BiCrI6 (C2)

This crystal was modelled from BiCrBr6 (C2) by replacing Br by I.

Method
r2SCAN+rVV10: meta-GGA DFT (our DFT code), gave the structure
HSE06: hybrid DFT (our DFT code), at the r2SCAN+rVV10 geometry
rVV10: plane-wave DFT (our DFT code), relaxed for itself

Computing times, on virtual CPUs of a shared AMD EPYC server
Method | k-points | One run
r2SCAN+rVV10 (our DFT code) | 5×5×4 | 2.9 min on 2 CPUs
r2SCAN+rVV10 (VASP) | 5×5×4 | not given
rVV10 (our DFT code) | 5×5×4 | 1.7 min on 2 CPUs
LAK (VASP) | 5×5×4 | not given
MGGAC (VASP) | 5×5×4 | not given
HSE06 (our DFT code) | 3×3×3 | 3.6 min on 2 CPUs
DD-RSH-CAM (VASP) | 3×3×3 | not given
PBEsol+DMFT (w2dynamics) | 6×6×6 | not given
One run is the wall time to compute the 8-atom cell from scratch, at fixed geometry with those k-points, plus any analysis of its bands, orbitals and charges, which differs between methods. One run of DD-RSH-CAM (VASP) leaves out the run for its permittivity. Semilocal runs correct the energies, forces and stresses of HSE06 (our DFT code) for a coarse k-mesh, and a single run's time leaves them out. DMFT's k-points and times are for primitive cells, which can have fewer atoms, and one run covers its bands and all the iterations of its loop.

Spin-orbit coupling is left out of the properties listed below, though the crystal holds Bi and I. The formation energy's elemental references include the I2 molecule. The HSE06 k-mesh is coarse, which can put its gap about 0.05 eV off. Bulk BiCrI6 was computed with parallel spins. At its relaxed geometry under rVV10, the lower of two antiparallel starts ends within 15 meV per magnetic atom, so the true order is left open.

Properties
Property | Method and value
Band gap (eV) | r2SCAN+rVV10 gives 1.27, HSE06 gives 1.79, rVV10 gives 1.01
Formation energy (eV/atom) | r2SCAN+rVV10 gives −0.859, rVV10 gives −0.786
Spin moment per atom (μB) | r2SCAN+rVV10 gives 0.38, HSE06 gives 0.38, rVV10 gives 0.38
Volume per atom (Å³) | r2SCAN+rVV10 gives 39.12, rVV10 gives 39.23
Harmonic-mean electron mass (m_e) | r2SCAN+rVV10 gives 1.440, HSE06 gives 1.285, rVV10 gives 1.320

In r2SCAN+rVV10 the valence edge is mainly I p; the conduction edge is mainly Cr d and I p. Dynamical mean-field theory (PBEsol+DMFT in w2dynamics; U = 5.7 eV and J = 0.7 eV on Cr d; a static U of 3 eV on I p) describes the paramagnet at 600 K. Such results depend on U and J, and a gap is typically 0.6 eV off. The paramagnet is an insulator, whose states are 18% Cr d just below the gap and 47% just above. It has a gap of about 1.2 eV and unscreened d moments of up to 3.3 μB.

Stability
At 0 K, rVV10 finds no imaginary vibration at the zone centre.

Structure
{"space_group": "C2 (No. 5)", "abc_angstrom": [7.296, 12.667, 7.18], "angles": [90, 109.4, 90], "sites": [["Cr", "2a", 0, 0.333, 0], ["I", "4c", 0.2259, 0.3296, 0.761], ["I", "4c", 0.2337, 0.1837, 0.2482], ["I", "4c", 0.2265, 0.4854, 0.2453], ["Bi", "2a", 0, 0.0002, 0]]}